Relaxed structures: B4N3As

Biaxial strain was applied to B4N3As in the (0001) plane. Positive strain is tensile. Indices refer to the conventional cell of the ordered crystal (P3m1). The atoms and the rest of the lattice relaxed, so that the only stress is the imposed one.

B4N3As (P3m1), relaxed in r2SCAN (our DFT code):
{"group": "P3m1", "cell": {"a": 2.737, "c": 9.333}, "sites": [["As", "1b", "1/3", "2/3", 0.0663], ["B", "1b", "1/3", "2/3", 0.2879], ["B", "1b", "1/3", "2/3", 0.734], ["B", "1c", "2/3", "1/3", 0.5102], ["B", "1c", "2/3", "1/3", 0.9548], ["N", "1b", "1/3", "2/3", 0.566], ["N", "1c", "2/3", "1/3", 0.3415], ["N", "1c", "2/3", "1/3", 0.7895]]}

B4N3As (P3m1), relaxed in BLYP (Quantum ESPRESSO):
{"group": "P3m1", "cell": {"a": 2.807, "c": 9.397}, "sites": [["As", "1b", "1/3", "2/3", 0.063], ["B", "1b", "1/3", "2/3", 0.2869], ["B", "1b", "1/3", "2/3", 0.7346], ["B", "1c", "2/3", "1/3", 0.5098], ["B", "1c", "2/3", "1/3", 0.958], ["N", "1b", "1/3", "2/3", 0.5662], ["N", "1c", "2/3", "1/3", 0.3407], ["N", "1c", "2/3", "1/3", 0.7907]]}

B4N3As (P3m1), -1.2% biaxial strain in the (0001) plane, relaxed in r2SCAN (our DFT code) (doubtful: two programs disagree under PBEsol):
{"group": "P3m1", "cell": {"a": 2.704, "c": 9.355}, "sites": [["As", "1b", "1/3", "2/3", 0.0668], ["B", "1b", "1/3", "2/3", 0.2883], ["B", "1b", "1/3", "2/3", 0.734], ["B", "1c", "2/3", "1/3", 0.5105], ["B", "1c", "2/3", "1/3", 0.9539], ["N", "1b", "1/3", "2/3", 0.5659], ["N", "1c", "2/3", "1/3", 0.3416], ["N", "1c", "2/3", "1/3", 0.7891]]}

B4N3As (P3m1), -1.2% biaxial strain in the (0001) plane, relaxed in PBEsol (our DFT code) (doubtful: two programs disagree under PBEsol):
{"group": "P3m1", "cell": {"a": 2.666, "c": 9.472}, "sites": [["As", "1b", "1/3", "2/3", 0.072], ["B", "1b", "1/3", "2/3", 0.2918], ["B", "1b", "1/3", "2/3", 0.7319], ["B", "1c", "2/3", "1/3", 0.5113], ["B", "1c", "2/3", "1/3", 0.9474], ["N", "1b", "1/3", "2/3", 0.5656], ["N", "1c", "2/3", "1/3", 0.3439], ["N", "1c", "2/3", "1/3", 0.7862]]}

B4N3As (P3m1), -1.2% biaxial strain in the (0001) plane, relaxed in BLYP (Quantum ESPRESSO):
{"group": "P3m1", "cell": {"a": 2.774, "c": 9.46}, "sites": [["As", "1b", "1/3", "2/3", 0.0654], ["B", "1b", "1/3", "2/3", 0.2884], ["B", "1b", "1/3", "2/3", 0.7337], ["B", "1c", "2/3", "1/3", 0.5102], ["B", "1c", "2/3", "1/3", 0.9545], ["N", "1b", "1/3", "2/3", 0.5663], ["N", "1c", "2/3", "1/3", 0.3419], ["N", "1c", "2/3", "1/3", 0.7896]]}

B4N3As (P3m1), +1.2% biaxial strain in the (0001) plane, relaxed in r2SCAN (our DFT code):
{"group": "P3m1", "cell": {"a": 2.769, "c": 9.269}, "sites": [["As", "1b", "1/3", "2/3", 0.0638], ["B", "1b", "1/3", "2/3", 0.2864], ["B", "1b", "1/3", "2/3", 0.735], ["B", "1c", "2/3", "1/3", 0.5098], ["B", "1c", "2/3", "1/3", 0.9583], ["N", "1b", "1/3", "2/3", 0.5659], ["N", "1c", "2/3", "1/3", 0.3402], ["N", "1c", "2/3", "1/3", 0.7906]]}

B4N3As (P3m1), +1.2% biaxial strain in the (0001) plane, relaxed in PBEsol (our DFT code):
{"group": "P3m1", "cell": {"a": 2.731, "c": 9.325}, "sites": [["As", "1b", "1/3", "2/3", 0.0671], ["B", "1b", "1/3", "2/3", 0.2886], ["B", "1b", "1/3", "2/3", 0.734], ["B", "1c", "2/3", "1/3", 0.5105], ["B", "1c", "2/3", "1/3", 0.9539], ["N", "1b", "1/3", "2/3", 0.5657], ["N", "1c", "2/3", "1/3", 0.3414], ["N", "1c", "2/3", "1/3", 0.789]]}

B4N3As (P3m1), +1.2% biaxial strain in the (0001) plane, relaxed in BLYP (Quantum ESPRESSO):
{"group": "P3m1", "cell": {"a": 2.841, "c": 9.369}, "sites": [["As", "1b", "1/3", "2/3", 0.0622], ["B", "1b", "1/3", "2/3", 0.2863], ["B", "1b", "1/3", "2/3", 0.7346], ["B", "1c", "2/3", "1/3", 0.5095], ["B", "1c", "2/3", "1/3", 0.9594], ["N", "1b", "1/3", "2/3", 0.5663], ["N", "1c", "2/3", "1/3", 0.3405], ["N", "1c", "2/3", "1/3", 0.7913]]}

B4N3As (P3m1), +2.4% biaxial strain in the (0001) plane, relaxed in r2SCAN (our DFT code):
{"group": "P3m1", "cell": {"a": 2.802, "c": 9.247}, "sites": [["As", "1b", "1/3", "2/3", 0.0631], ["B", "1b", "1/3", "2/3", 0.286], ["B", "1b", "1/3", "2/3", 0.735], ["B", "1c", "2/3", "1/3", 0.5096], ["B", "1c", "2/3", "1/3", 0.9593], ["N", "1b", "1/3", "2/3", 0.566], ["N", "1c", "2/3", "1/3", 0.3401], ["N", "1c", "2/3", "1/3", 0.791]]}

B4N3As (P3m1), +2.4% biaxial strain in the (0001) plane, relaxed in PBEsol (our DFT code):
{"group": "P3m1", "cell": {"a": 2.764, "c": 9.304}, "sites": [["As", "1b", "1/3", "2/3", 0.0666], ["B", "1b", "1/3", "2/3", 0.2883], ["B", "1b", "1/3", "2/3", 0.734], ["B", "1c", "2/3", "1/3", 0.5102], ["B", "1c", "2/3", "1/3", 0.9547], ["N", "1b", "1/3", "2/3", 0.5657], ["N", "1c", "2/3", "1/3", 0.3412], ["N", "1c", "2/3", "1/3", 0.7893]]}

B4N3As (P3m1), +2.4% biaxial strain in the (0001) plane, relaxed in BLYP (Quantum ESPRESSO):
{"group": "P3m1", "cell": {"a": 2.875, "c": 9.343}, "sites": [["As", "1b", "1/3", "2/3", 0.0613], ["B", "1b", "1/3", "2/3", 0.2856], ["B", "1b", "1/3", "2/3", 0.7347], ["B", "1c", "2/3", "1/3", 0.5091], ["B", "1c", "2/3", "1/3", 0.9608], ["N", "1b", "1/3", "2/3", 0.5664], ["N", "1c", "2/3", "1/3", 0.3403], ["N", "1c", "2/3", "1/3", 0.7918]]}

B4N3As (P3m1), +2.4% biaxial strain in the (0001) plane, other dimensions held, relaxed in r2SCAN (our DFT code):
{"group": "P3m1", "cell": {"a": 2.802, "c": 9.333}, "sites": [["As", "1b", "1/3", "2/3", 0.0627], ["B", "1b", "1/3", "2/3", 0.2862], ["B", "1b", "1/3", "2/3", 0.7349], ["B", "1c", "2/3", "1/3", 0.5097], ["B", "1c", "2/3", "1/3", 0.9589], ["N", "1b", "1/3", "2/3", 0.5662], ["N", "1c", "2/3", "1/3", 0.3404], ["N", "1c", "2/3", "1/3", 0.791]]}

B4N3As (P3m1), +2.4% biaxial strain in the (0001) plane, other dimensions held, relaxed in PBEsol (our DFT code):
{"group": "P3m1", "cell": {"a": 2.764, "c": 9.422}, "sites": [["As", "1b", "1/3", "2/3", 0.0661], ["B", "1b", "1/3", "2/3", 0.2887], ["B", "1b", "1/3", "2/3", 0.7338], ["B", "1c", "2/3", "1/3", 0.5104], ["B", "1c", "2/3", "1/3", 0.954], ["N", "1b", "1/3", "2/3", 0.566], ["N", "1c", "2/3", "1/3", 0.3418], ["N", "1c", "2/3", "1/3", 0.7892]]}

B4N3As (P3m1), +2.4% biaxial strain in the (0001) plane, other dimensions held, relaxed in BLYP (Quantum ESPRESSO):
{"group": "P3m1", "cell": {"a": 2.875, "c": 9.396}, "sites": [["As", "1b", "1/3", "2/3", 0.0611], ["B", "1b", "1/3", "2/3", 0.2858], ["B", "1b", "1/3", "2/3", 0.7346], ["B", "1c", "2/3", "1/3", 0.5092], ["B", "1c", "2/3", "1/3", 0.9605], ["N", "1b", "1/3", "2/3", 0.5665], ["N", "1c", "2/3", "1/3", 0.3406], ["N", "1c", "2/3", "1/3", 0.7917]]}
